Relaxed structures: Ti2Co5NiAl4

A uniaxial stress strained Ti2Co5NiAl4 along [001]. Positive strain is tensile. The atoms and the rest of the lattice relaxed, so that the only stress is the imposed one.

Ti2Co5NiAl4 (I4/mmm), relaxed in HISS (doubtful: the cells may differ in a second way, such as a distortion that only some of them made, so their differences needn't come from the stated change):
{"group": "I4/mmm", "cell": {"a": 4.086, "c": 16.707}, "sites": [["Al", "8g", 0, 0.5, 0.0814], ["Co", "2a", 0, 0, 0], ["Co", "4e", 0, 0, 0.1655], ["Co", "4e", 0, 0, 0.3315], ["Ni", "2b", 0, 0, 0.5], ["Ti", "4d", 0, 0.5, 0.25]]}

Ti2Co5NiAl4 (I4/mmm), +0.5% uniaxial strain along [001], relaxed in r2SCAN:
{"group": "I4/mmm", "cell": {"a": 4.109, "c": 16.975}, "sites": [["Al", "8g", 0, 0.5, 0.0815], ["Co", "2a", 0, 0, 0], ["Co", "4e", 0, 0, 0.1654], ["Co", "4e", 0, 0, 0.3324], ["Ni", "2b", 0, 0, 0.5], ["Ti", "4d", 0, 0.5, 0.25]]}

Ti2Co5NiAl4 (I4/mmm), +0.5% uniaxial strain along [001], relaxed in PBEsol:
{"group": "I4/mmm", "cell": {"a": 4.101, "c": 16.913}, "sites": [["Al", "8g", 0, 0.5, 0.0819], ["Co", "2a", 0, 0, 0], ["Co", "4e", 0, 0, 0.1658], ["Co", "4e", 0, 0, 0.3323], ["Ni", "2b", 0, 0, 0.5], ["Ti", "4d", 0, 0.5, 0.25]]}

Ti2Co5NiAl4 (I4/mmm), +0.5% uniaxial strain along [001], relaxed in HSE06:
{"group": "I4/mmm", "cell": {"a": 4.108, "c": 16.814}, "sites": [["Al", "8g", 0, 0.5, 0.0814], ["Co", "2a", 0, 0, 0], ["Co", "4e", 0, 0, 0.1658], ["Co", "4e", 0, 0, 0.3316], ["Ni", "2b", 0, 0, 0.5], ["Ti", "4d", 0, 0.5, 0.25]]}

Ti2Co5NiAl4 (I4/mmm), +0.5% uniaxial strain along [001], relaxed in HISS (doubtful: the cells may differ in a second way, such as a distortion that only some of them made, so their differences needn't come from the stated change):
{"group": "I4/mmm", "cell": {"a": 4.055, "c": 16.81}, "sites": [["Al", "8g", 0, 0.5, 0.0812], ["Co", "2a", 0, 0, 0], ["Co", "4e", 0, 0, 0.1632], ["Co", "4e", 0, 0, 0.3283], ["Ni", "2b", 0, 0, 0.5], ["Ti", "4d", 0, 0.5, 0.25]]}

Ti2Co5NiAl4 (I4/mmm), +1% uniaxial strain along [001], relaxed in r2SCAN:
{"group": "I4/mmm", "cell": {"a": 4.1, "c": 17.059}, "sites": [["Al", "8g", 0, 0.5, 0.0816], ["Co", "2a", 0, 0, 0], ["Co", "4e", 0, 0, 0.1653], ["Co", "4e", 0, 0, 0.3323], ["Ni", "2b", 0, 0, 0.5], ["Ti", "4d", 0, 0.5, 0.25]]}

Ti2Co5NiAl4 (I4/mmm), +1% uniaxial strain along [001], relaxed in PBEsol:
{"group": "I4/mmm", "cell": {"a": 4.093, "c": 16.997}, "sites": [["Al", "8g", 0, 0.5, 0.0819], ["Co", "2a", 0, 0, 0], ["Co", "4e", 0, 0, 0.1658], ["Co", "4e", 0, 0, 0.3321], ["Ni", "2b", 0, 0, 0.5], ["Ti", "4d", 0, 0.5, 0.25]]}

Ti2Co5NiAl4 (I4/mmm), +1% uniaxial strain along [001], relaxed in HSE06:
{"group": "I4/mmm", "cell": {"a": 4.1, "c": 16.898}, "sites": [["Al", "8g", 0, 0.5, 0.0814], ["Co", "2a", 0, 0, 0], ["Co", "4e", 0, 0, 0.1655], ["Co", "4e", 0, 0, 0.331], ["Ni", "2b", 0, 0, 0.5], ["Ti", "4d", 0, 0.5, 0.25]]}

Ti2Co5NiAl4 (I4/mmm), +1% uniaxial strain along [001], relaxed in HISS (doubtful: the cells may differ in a second way, such as a distortion that only some of them made, so their differences needn't come from the stated change):
{"group": "I4/mmm", "cell": {"a": 4.05, "c": 16.894}, "sites": [["Al", "8g", 0, 0.5, 0.0813], ["Co", "2a", 0, 0, 0], ["Co", "4e", 0, 0, 0.1632], ["Co", "4e", 0, 0, 0.3281], ["Ni", "2b", 0, 0, 0.5], ["Ti", "4d", 0, 0.5, 0.25]]}

Ti2Co5NiAl4 (I4/mmm), +1.5% uniaxial strain along [001], relaxed in r2SCAN:
{"group": "I4/mmm", "cell": {"a": 4.092, "c": 17.144}, "sites": [["Al", "8g", 0, 0.5, 0.0816], ["Co", "2a", 0, 0, 0], ["Co", "4e", 0, 0, 0.1652], ["Co", "4e", 0, 0, 0.3321], ["Ni", "2b", 0, 0, 0.5], ["Ti", "4d", 0, 0.5, 0.25]]}

Ti2Co5NiAl4 (I4/mmm), +1.5% uniaxial strain along [001], relaxed in PBEsol:
{"group": "I4/mmm", "cell": {"a": 4.085, "c": 17.082}, "sites": [["Al", "8g", 0, 0.5, 0.082], ["Co", "2a", 0, 0, 0], ["Co", "4e", 0, 0, 0.1658], ["Co", "4e", 0, 0, 0.332], ["Ni", "2b", 0, 0, 0.5], ["Ti", "4d", 0, 0.5, 0.25]]}

Ti2Co5NiAl4 (I4/mmm), +1.5% uniaxial strain along [001], relaxed in HSE06 (doubtful: the cells may differ in a second way, such as a distortion that only some of them made, so their differences needn't come from the stated change):
{"group": "I4/mmm", "cell": {"a": 4.074, "c": 16.982}, "sites": [["Al", "8g", 0, 0.5, 0.0814], ["Co", "2a", 0, 0, 0], ["Co", "4e", 0, 0, 0.1636], ["Co", "4e", 0, 0, 0.3285], ["Ni", "2b", 0, 0, 0.5], ["Ti", "4d", 0, 0.5, 0.25]]}

Ti2Co5NiAl4 (I4/mmm), +1.5% uniaxial strain along [001], relaxed in HISS (doubtful: the cells may differ in a second way, such as a distortion that only some of them made, so their differences needn't come from the stated change):
{"group": "I4/mmm", "cell": {"a": 4.045, "c": 16.977}, "sites": [["Al", "8g", 0, 0.5, 0.0813], ["Co", "2a", 0, 0, 0], ["Co", "4e", 0, 0, 0.1632], ["Co", "4e", 0, 0, 0.3279], ["Ni", "2b", 0, 0, 0.5], ["Ti", "4d", 0, 0.5, 0.25]]}

Ti2Co5NiAl4 (I4/mmm), +1.5% uniaxial strain along [001], other dimensions held, relaxed in r2SCAN:
{"group": "I4/mmm", "cell": {"a": 4.116, "c": 17.144}, "sites": [["Al", "8g", 0, 0.5, 0.0816], ["Co", "2a", 0, 0, 0], ["Co", "4e", 0, 0, 0.1654], ["Co", "4e", 0, 0, 0.3321], ["Ni", "2b", 0, 0, 0.5], ["Ti", "4d", 0, 0.5, 0.25]]}

Ti2Co5NiAl4 (I4/mmm), +1.5% uniaxial strain along [001], other dimensions held, relaxed in PBEsol:
{"group": "I4/mmm", "cell": {"a": 4.109, "c": 17.082}, "sites": [["Al", "8g", 0, 0.5, 0.082], ["Co", "2a", 0, 0, 0], ["Co", "4e", 0, 0, 0.1659], ["Co", "4e", 0, 0, 0.332], ["Ni", "2b", 0, 0, 0.5], ["Ti", "4d", 0, 0.5, 0.25]]}

Ti2Co5NiAl4 (I4/mmm), +1.5% uniaxial strain along [001], other dimensions held, relaxed in HSE06:
{"group": "I4/mmm", "cell": {"a": 4.114, "c": 16.982}, "sites": [["Al", "8g", 0, 0.5, 0.0815], ["Co", "2a", 0, 0, 0], ["Co", "4e", 0, 0, 0.1653], ["Co", "4e", 0, 0, 0.3305], ["Ni", "2b", 0, 0, 0.5], ["Ti", "4d", 0, 0.5, 0.25]]}

Ti2Co5NiAl4 (I4/mmm), +1.5% uniaxial strain along [001], other dimensions held, relaxed in HISS (doubtful: the cells may differ in a second way, such as a distortion that only some of them made, so their differences needn't come from the stated change):
{"group": "I4/mmm", "cell": {"a": 4.083, "c": 16.977}, "sites": [["Al", "8g", 0, 0.5, 0.0813], ["Co", "2a", 0, 0, 0], ["Co", "4e", 0, 0, 0.1634], ["Co", "4e", 0, 0, 0.3277], ["Ni", "2b", 0, 0, 0.5], ["Ti", "4d", 0, 0.5, 0.25]]}
